Relaxed structures: AuAg5

Films of AuAg5 were cut with (110) or (101) faces. Each has the bulk's composition, and bare surfaces. Indices refer to the conventional cell of the ordered crystal (P4/mmm). On the cubic axes of the simpler crystal in which Ag and Au aren't told apart, (110) is of the type {100} and (101) is of the type {331}. The in-plane lattice was held at the bulk's, and all atoms relaxed.

AuAg5 (P4/mmm), relaxed in r2SCAN:
{"group": "P4/mmm", "cell": {"a": 2.889, "c": 12.443}, "sites": [["Ag", "1a", 0, 0, 0], ["Ag", "2g", 0, 0, 0.3325], ["Ag", "2h", 0.5, 0.5, 0.1664], ["Au", "1d", 0.5, 0.5, 0.5]]}

AuAg5 (P4/mmm), relaxed in PBEsol:
{"group": "P4/mmm", "cell": {"a": 2.858, "c": 12.254}, "sites": [["Ag", "1a", 0, 0, 0], ["Ag", "2g", 0, 0, 0.3324], ["Ag", "2h", 0.5, 0.5, 0.1662], ["Au", "1d", 0.5, 0.5, 0.5]]}

The (110) surface of AuAg5 (P4/mmm), 8.1 Å film, relaxed in r2SCAN:
24
Lattice="12.4426 0 0 0 4.0851 0 0 0 19.0894" pbc="T T F"
Ag 2.081 0 6.513
Ag 10.361 0 6.513
Ag 0 2.043 6.514
Ag 4.182 2.043 6.492
Ag 8.261 2.043 6.492
Au 6.221 0 6.562
Ag 0 0 8.521
Ag 4.12 0 8.519
Ag 8.323 0 8.519
Ag 2.077 2.043 8.503
Au 6.221 2.043 8.543
Ag 10.366 2.043 8.503
Au 6.221 0 10.547
Ag 2.077 0 10.587
Ag 10.366 0 10.587
Ag 0 2.043 10.568
Ag 4.12 2.043 10.57
Ag 8.323 2.043 10.57
Au 6.221 2.043 12.527
Ag 0 0 12.575
Ag 4.182 0 12.597
Ag 8.261 0 12.597
Ag 2.081 2.043 12.577
Ag 10.361 2.043 12.577

The (110) surface of AuAg5 (P4/mmm), 8.1 Å film, relaxed in PBEsol:
24
Lattice="12.2542 0 0 0 4.0418 0 0 0 19.0894" pbc="T T F"
Ag 2.049 0 6.542
Ag 10.205 0 6.542
Ag 0 2.021 6.543
Ag 4.116 2.021 6.52
Ag 8.138 2.021 6.52
Au 6.127 0 6.587
Ag 0 0 8.532
Ag 4.059 0 8.531
Ag 8.195 0 8.531
Ag 2.043 2.021 8.516
Au 6.127 2.021 8.549
Ag 10.211 2.021 8.516
Au 6.127 0 10.54
Ag 2.043 0 10.573
Ag 10.211 0 10.573
Ag 0 2.021 10.558
Ag 4.059 2.021 10.559
Ag 8.195 2.021 10.559
Ag 0 0 12.546
Ag 2.049 2.021 12.548
Au 6.127 2.021 12.503
Ag 10.205 2.021 12.548
Ag 4.116 0 12.569
Ag 8.138 0 12.569

The (101) surface of AuAg5 (P4/mmm), 11.2 Å film, relaxed in r2SCAN:
24
Lattice="12.7734 0 0 0 2.8886 0 0 0 23.2467" pbc="T T F"
Ag 8.009 0 6.586
Ag 1.6 1.444 6.585
Ag 12.052 0 7.393
Au 5.712 1.444 7.386
Ag 3.404 0 8.247
Ag 9.764 1.444 8.288
Ag 7.405 0 9.329
Ag 1.01 1.444 9.299
Ag 11.405 0 10.204
Au 5.018 1.444 10.215
Ag 2.68 0 11.132
Ag 9.08 1.444 11.165
Ag 6.718 0 12.114
Ag 0.319 1.444 12.082
Ag 10.767 0 13.042
Au 4.381 1.444 13.032
Ag 1.994 0 13.918
Ag 8.388 1.444 13.948
Ag 5.994 0 15
Ag 12.408 1.444 14.959
Ag 10.12 0 15.853
Au 3.687 1.444 15.86
Ag 1.39 0 16.661
Ag 7.799 1.444 16.662

The (101) surface of AuAg5 (P4/mmm), 11.2 Å film, relaxed in PBEsol:
24
Lattice="12.583 0 0 0 2.858 0 0 0 23.2467" pbc="T T F"
Ag 7.897 0 6.629
Ag 1.587 1.429 6.626
Ag 11.88 0 7.435
Au 5.631 1.429 7.438
Ag 3.349 0 8.289
Ag 9.62 1.429 8.327
Ag 7.298 0 9.349
Ag 0.993 1.429 9.313
Ag 11.237 0 10.219
Au 4.948 1.429 10.231
Ag 2.639 0 11.135
Ag 8.946 1.429 11.172
Ag 6.62 0 12.111
Ag 0.313 1.429 12.074
Ag 10.604 0 13.028
Au 4.311 1.429 13.015
Ag 1.96 0 13.898
Ag 8.266 1.429 13.933
Ag 12.222 1.429 14.92
Ag 5.909 0 14.958
Ag 9.962 0 15.812
Au 3.628 1.429 15.808
Ag 1.362 0 16.618
Ag 7.672 1.429 16.621
